Trigonal Ca4Si6BC from first principles

This crystal was derived from Ba2Si3C (R32; itself made from BaSi2 by substitution) by replacing Ba by Ca, then replacing 50% of the C by B in an ordered pattern.

The geometry is from PBE (GPAW, 500 eV cutoff) under symmetry constraints. Single-point runs followed with r2SCAN (VASP). Values from the machine-learned potential PET-MAD-S 1.6 follow a separate relaxation.

Computing times, on virtual CPUs of a shared server
Method | k-points | One run
PBE (GPAW) | 5×5×5 | 2.5 min on 2 CPUs
r2SCAN (VASP) | 5×5×5 | not given
PET-MAD-S 1.6 | n/a | under 1 s on 1 CPU
One run is the wall time to compute the 12-atom cell from scratch, at fixed geometry with those k-points, plus any analysis of its bands, orbitals and charges, which differs between methods.

The density of states is a broadened average over interpolated bands, and can be 20% or more from the value at the Fermi level itself. The formation energy's elemental references include diamond-cubic C.

data_Ca4Si6BC
_symmetry_space_group_name_H-M 'R3'
_symmetry_Int_Tables_number 146
_cell_length_a 8.447
_cell_length_b 8.447
_cell_length_c 10.681
_cell_angle_alpha 90
_cell_angle_beta 90
_cell_angle_gamma 120
loop_
_atom_site_label
_atom_site_fract_x
_atom_site_fract_y
_atom_site_fract_z
B1 0 0 0.7107
C1 0 0 0.2961
Si1 0.3988 0.1232 0.0663
Si2 0.2522 0.0598 0.2686
Ca1 0.0935 0.664 0.1664
Ca2 0 0 0.9893

Formation energy (eV/atom): PBE gives −0.191, PET-MAD-S 1.6 gives −0.264
Volume per atom (Å³): PBE gives 18.34, PET-MAD-S 1.6 gives 17.98
Bulk modulus (GPa): PET-MAD-S 1.6 gives 77
Density of states within 0.4 eV of E_F (states/eV per atom): PBE gives 0.25, r2SCAN gives 0.21

It has no band gap in PBE.

At 0 K, PET-MAD-S 1.6 finds no imaginary vibration at the zone centre. Its PBE energy of mixing from Ca2Si3C and Ca2Si3B in the R32 structure is −13 meV/atom.